Relaxed structures: AuGaSTe

Films of AuGaSTe with (11-20) faces were cut to different thicknesses. Each has the bulk's composition, and bare surfaces. Indices refer to the conventional cell of the ordered crystal (R3m). The in-plane lattice was held at the bulk's, and all atoms relaxed.

The (11-20) surface of AuGaSTe (R3m), 4.3 Å film, relaxed in PBE (VASP):
8
Lattice="7.3138 0.0125 0 -2.4697 6.916 0 0 0 15.1278" pbc="T T F"
S 1.018 4.677 6.159
Te 6.09 0.909 6.464
Ga -0.612 3.352 7.147
Au 0.747 6.644 7.406
Au 1.982 3.186 7.722
Ga -1.847 6.81 7.981
Te 4.855 4.367 8.664
S 2.253 1.219 8.969

The (11-20) surface of AuGaSTe (R3m), 6.4 Å film, relaxed in PBE (VASP):
12
Lattice="7.3138 0.0125 0 -2.4697 6.916 0 0 0 17.2556" pbc="T T F"
S 1.229 4.345 6.243
Te 6.18 0.881 6.398
Ga -0.639 3.318 6.967
Au 0.812 6.49 7.093
Ga 0.219 0.265 8.628
S 2.371 1.12 8.628
Au 1.611 3.922 8.628
Te 4.832 4.456 8.628
Au 0.812 6.49 10.162
Ga -0.639 3.318 10.289
Te 6.18 0.881 10.858
S 1.229 4.345 11.013

The (11-20) surface of AuGaSTe (R3m), 8.5 Å film, relaxed in PBE (VASP):
16
Lattice="7.3138 0.0125 0 -2.4697 6.916 0 0 0 19.3833" pbc="T T F"
S 1.3 4.323 6.106
Te 6.182 0.901 6.437
Ga -0.496 3.322 7.048
Au 0.805 6.354 7.173
Ga 0.225 0.127 8.539
Au 1.714 3.896 8.488
S 2.365 0.977 8.647
Te 4.859 4.348 8.599
S 1.13 4.435 10.736
Te 6.093 0.89 10.785
Ga -1.01 3.585 10.845
Au 2.949 0.438 10.895
Au 2.04 2.896 12.21
Ga -1.731 6.78 12.335
Te 4.948 4.359 12.946
S 2.535 0.865 13.278
